Relaxed structures: SrAu11Cu

One point defect at a time was put into SrAu11Cu: Au vacancy (next to 10 Au); Au vacancy (next to 12 Au, 1 Cu and 1 Sr); H interstitial. The perfect cell has 26 atoms. Its lattice was held, and the atoms relaxed.

SrAu11Cu (P-1), relaxed in r2SCAN:
{"group": "P-1", "cell": {"a": 5.59, "b": 7.093, "c": 7.231, "alpha": 81.63, "beta": 67.26, "gamma": 67.87}, "sites": [["Au", "1b", 0, 0, 0.5], ["Au", "1c", 0, 0.5, 0], ["Au", "1f", 0.5, 0, 0.5], ["Au", "2i", 0.0183, 0.6448, 0.3397], ["Au", "2i", 0.2943, 0.222, 0.213], ["Au", "2i", 0.3579, 0.6447, 0.66], ["Au", "2i", 0.4925, 0.7782, 0.213], ["Cu", "1e", 0.5, 0.5, 0], ["Sr", "1a", 0, 0, 0]]}

SrAu11Cu (P-1), relaxed in PBEsol:
{"group": "P-1", "cell": {"a": 5.44, "b": 7.011, "c": 7.202, "alpha": 82.18, "beta": 67.81, "gamma": 68.87}, "sites": [["Au", "1b", 0, 0, 0.5], ["Au", "1c", 0, 0.5, 0], ["Au", "1f", 0.5, 0, 0.5], ["Au", "2i", 0.0053, 0.6438, 0.3438], ["Au", "2i", 0.2964, 0.2224, 0.2129], ["Au", "2i", 0.3489, 0.6439, 0.6563], ["Au", "2i", 0.4909, 0.7776, 0.2129], ["Cu", "1e", 0.5, 0.5, 0], ["Sr", "1a", 0, 0, 0]]}

A neutral Au vacancy (next to 10 Au) in SrAu11Cu (P-1), 26-atom cell, relaxed in r2SCAN:
25
Lattice="-2.8703 0 -6.5917 -2.7951 6.6691 -0.0202 8.31 0 -6.5109" pbc="T T T"
Sr 2.646 6.666 -13.111
Au 2.805 4.399 -10.809
Au 4.08 0 -9.827
Cu -1.536 6.665 -9.838
Au 2.559 2.27 -8.865
Au -0.241 4.35 -8.856
Au 5.442 4.396 -8.849
Au -0.117 1.478 -7.99
Au 5.628 1.455 -8.038
Au -2.786 5.196 -8.011
Au 2.777 5.245 -8.019
Sr 2.718 0.003 -6.563
Au -4.142 3.262 -6.585
Au 1.197 3.407 -6.578
Au 4.117 3.335 -6.541
Au -0.159 1.473 -5.152
Au -2.828 5.191 -5.174
Au 5.458 1.424 -5.063
Au 2.607 5.214 -5.045
Au -2.705 2.319 -4.307
Au -0.194 4.324 -4.305
Au 2.792 2.273 -4.234
Cu -1.409 0.004 -3.325
Au 1.36 0 -3.276
Au 0.119 2.345 -2.266

A neutral Au vacancy (next to 10 Au) in SrAu11Cu (P-1), 26-atom cell, relaxed in PBEsol:
25
Lattice="-2.8279 0 -6.5763 -2.7195 6.669 -0.0351 8.0503 0 -6.4361" pbc="T T T"
Au 2.599 4.368 -10.751
Cu 1.179 0.019 -9.763
Au 3.917 0 -9.759
Au 2.516 2.301 -8.802
Au -0.202 4.338 -8.825
Au -0.132 1.472 -7.951
Au 5.439 1.455 -7.975
Au -2.735 5.197 -8.001
Au 2.66 5.232 -7.975
Au -4.046 3.261 -6.59
Sr 2.616 0.009 -6.509
Au 3.971 3.335 -6.489
Au 1.11 3.408 -6.527
Sr 5.326 6.66 -6.468
Au -2.804 5.197 -5.167
Au -0.201 1.472 -5.117
Au 5.282 1.437 -5.002
Au 2.503 5.214 -5.002
Au -2.735 2.331 -4.292
Au -0.253 4.297 -4.266
Au 2.621 2.303 -4.197
Cu -4.116 6.65 -3.355
Au 1.306 0 -3.253
Au 0.145 2.372 -2.276
Au -2.729 4.366 -2.344

A neutral Au vacancy (next to 12 Au, 1 Cu and 1 Sr) in SrAu11Cu (P-1), 26-atom cell, relaxed in r2SCAN:
25
Lattice="-2.8703 0 -6.5917 -2.7951 6.6691 -0.0202 8.31 0 -6.5109" pbc="T T T"
Sr 5.431 0.025 -13.072
Au 2.788 4.389 -10.787
Au 4.134 0.017 -9.867
Cu 1.302 0.02 -9.834
Au 5.387 4.253 -8.995
Au 2.693 2.263 -8.854
Au -0.152 4.388 -8.939
Au 5.558 1.452 -8.051
Au -2.783 5.243 -8.056
Au -0.02 1.42 -8.006
Au 2.767 5.268 -8.001
Au -1.499 3.312 -6.552
Au 1.305 3.356 -6.554
Sr -0.062 6.66 -6.576
Au 4.114 3.349 -6.525
Au -2.911 5.276 -5.181
Au -0.157 1.46 -5.056
Au 2.657 5.294 -5.102
Au 5.487 1.48 -5.032
Au 2.792 2.242 -4.214
Au -0.042 4.382 -4.229
Cu -4.194 6.623 -3.282
Au -1.457 6.641 -3.266
Au -0.106 2.24 -2.316
Au -1.406 3.357 -0.041

A neutral Au vacancy (next to 12 Au, 1 Cu and 1 Sr) in SrAu11Cu (P-1), 26-atom cell, relaxed in PBEsol:
25
Lattice="-2.8279 0 -6.5763 -2.7195 6.669 -0.0351 8.0503 0 -6.4361" pbc="T T T"
Sr 5.211 0.012 -12.999
Au 2.574 4.38 -10.719
Cu 1.216 0.029 -9.776
Au 3.961 0.048 -9.792
Au 5.226 4.211 -8.959
Au -0.114 4.374 -8.89
Au 2.594 2.302 -8.813
Au -0.066 1.409 -7.959
Au 5.385 1.448 -7.974
Au -2.739 5.231 -8.042
Au 2.647 5.27 -7.951
Sr 2.622 0.004 -6.504
Au -1.491 3.313 -6.522
Au 3.961 3.348 -6.485
Au 1.234 3.355 -6.506
Au -2.878 5.28 -5.178
Au 2.558 5.29 -5.05
Au -0.173 1.449 -5.035
Au 5.289 1.48 -4.985
Au 2.628 2.281 -4.157
Au -0.11 4.352 -4.199
Cu -4.101 6.621 -3.293
Au -1.427 6.627 -3.263
Au -0.034 2.265 -2.309
Au -1.373 3.36 -0.046

A neutral H interstitial in SrAu11Cu (P-1), 26-atom cell, relaxed in r2SCAN:
27
Lattice="-2.8703 0 -6.5917 -2.7951 6.6691 -0.0202 8.31 0 -6.5109" pbc="T T T"
Au 2.718 4.376 -10.804
Au 1.264 6.626 -9.856
Cu 4.066 6.629 -9.854
Au 2.602 2.25 -8.87
Au -0.172 4.377 -8.87
Au 5.43 4.385 -8.872
Au 5.555 1.458 -8.099
Au -2.834 5.218 -8.055
Au 2.75 5.182 -8.054
Au -0.042 1.381 -8.017
Au -1.496 3.296 -6.591
Au 1.301 3.302 -6.552
Sr -0.106 6.644 -6.564
H 5.482 0.611 -6.537
Au 4.102 3.349 -6.529
Au 6.889 3.33 -6.533
Sr 5.499 6.637 -6.538
Au -0.146 1.387 -5.117
Au -2.927 5.224 -5.144
Au 5.418 1.451 -4.974
Au 2.616 5.181 -5.038
Au -2.801 2.258 -4.28
Au -0.048 4.382 -4.253
Au 2.748 2.246 -4.207
Au -1.459 6.647 -3.29
Cu 1.329 6.63 -3.248
Au -0.075 2.248 -2.338

A neutral H interstitial in SrAu11Cu (P-1), 26-atom cell, relaxed in PBEsol:
27
Lattice="-2.8279 0 -6.5763 -2.7195 6.669 -0.0351 8.0503 0 -6.4361" pbc="T T T"
Au 5.247 2.285 -10.695
Au 2.522 4.36 -10.73
Au 1.176 6.641 -9.8
Cu 3.899 6.632 -9.782
Au 2.534 2.278 -8.831
Au -0.16 4.358 -8.846
Au -0.078 1.386 -7.983
Au 5.373 1.451 -8.005
Au -2.795 5.221 -8.036
Au 2.641 5.199 -7.992
Au -1.49 3.305 -6.565
H 5.303 0.481 -6.48
Au 1.23 3.306 -6.516
Au 3.952 3.339 -6.487
Au 6.668 3.331 -6.458
Sr -0.153 6.647 -6.536
Sr 5.33 6.643 -6.476
Au -0.181 1.394 -5.088
Au -2.889 5.23 -5.132
Au 2.519 5.196 -5.013
Au 5.239 1.444 -4.949
Au 2.602 2.28 -4.165
Au -0.118 4.36 -4.223
Au -1.436 6.653 -3.286
Cu 1.279 6.638 -3.231
Au -2.76 4.365 -2.369
Au -0.03 2.282 -2.334
